Relaxed structures: KHg4Bi3

In KHg4Bi3, a fraction x of the Bi atoms was replaced by As. Every composition used one cell of 8 atoms with 3 of these sites, and the atoms and the lattice relaxed.

KHg4Bi3 (P4/mmm), relaxed in PBEsol (GPAW):
{"group": "P4/mmm", "cell": {"a": 5.66, "c": 7.845}, "sites": [["Bi", "1b", 0, 0, 0.5], ["Bi", "2h", 0.5, 0.5, 0.1919], ["Hg", "4i", 0, 0.5, 0.31], ["K", "1a", 0, 0, 0]]}

KHg4Bi3 (P4/mmm), relaxed in WC (SIESTA):
{"group": "P4/mmm", "cell": {"a": 5.658, "c": 7.656}, "sites": [["Bi", "1b", 0, 0, 0.5], ["Bi", "2h", 0.5, 0.5, 0.1972], ["Hg", "4i", 0, 0.5, 0.308], ["K", "1a", 0, 0, 0]]}

KHg4Bi2As (P4/mmm), unstable to distortion according to a learned potential, relaxed in r2SCAN (VASP) (doubtful: it relaxed to a cell whose proportions differ from the given one's by over 8%):
{"group": "P4/mmm", "cell": {"a": 5.14, "c": 9.355}, "sites": [["As", "1b", 0, 0, 0.5], ["Bi", "2h", 0.5, 0.5, 0.1753], ["Hg", "4i", 0, 0.5, 0.3401], ["K", "1a", 0, 0, 0]]}

KHg4Bi2As (P4/mmm), unstable to distortion according to a learned potential, relaxed in WC (SIESTA):
{"group": "P4/mmm", "cell": {"a": 4.907, "c": 9.722}, "sites": [["As", "1b", 0, 0, 0.5], ["Bi", "2h", 0.5, 0.5, 0.173], ["Hg", "4i", 0, 0.5, 0.3441], ["K", "1a", 0, 0, 0]]}

KHg4BiAs2 (P4mm), unstable to distortion according to a learned potential, relaxed in r2SCAN (VASP):
{"group": "P4mm", "cell": {"a": 5.373, "c": 7.764}, "sites": [["As", "1a", 0, 0, 0.4884], ["As", "1b", 0.5, 0.5, 0.7844], ["Bi", "1b", 0.5, 0.5, 0.1414], ["Hg", "2c", 0, 0.5, 0.3265], ["Hg", "2c", 0, 0.5, 0.7095], ["K", "1a", 0, 0, 0.0138]]}

KHg4BiAs2 (P4mm), unstable to distortion according to a learned potential, relaxed in WC (SIESTA) (doubtful: it relaxed to a cell whose proportions differ from the given one's by over 8%):
{"group": "P4mm", "cell": {"a": 5.132, "c": 8.205}, "sites": [["As", "1a", 0, 0, 0.5066], ["As", "1b", 0.5, 0.5, 0.803], ["Bi", "1b", 0.5, 0.5, 0.1514], ["Hg", "2c", 0, 0.5, 0.3326], ["Hg", "2c", 0, 0.5, 0.6859], ["K", "1a", 0, 0, 0.002]]}

KHg4As3 (P4/mmm), relaxed in PBEsol (GPAW):
{"group": "P4/mmm", "cell": {"a": 5.152, "c": 7.574}, "sites": [["As", "1b", 0, 0, 0.5], ["As", "2h", 0.5, 0.5, 0.1632], ["Hg", "4i", 0, 0.5, 0.3067], ["K", "1a", 0, 0, 0]]}

KHg4As3 (P4/mmm), relaxed in r2SCAN (VASP):
{"group": "P4/mmm", "cell": {"a": 5.223, "c": 7.612}, "sites": [["As", "1b", 0, 0, 0.5], ["As", "2h", 0.5, 0.5, 0.161], ["Hg", "4i", 0, 0.5, 0.3051], ["K", "1a", 0, 0, 0]]}

KHg4As3 (P4/mmm), relaxed in WC (SIESTA):
{"group": "P4/mmm", "cell": {"a": 5.079, "c": 7.706}, "sites": [["As", "1b", 0, 0, 0.5], ["As", "2h", 0.5, 0.5, 0.1651], ["Hg", "4i", 0, 0.5, 0.3105], ["K", "1a", 0, 0, 0]]}
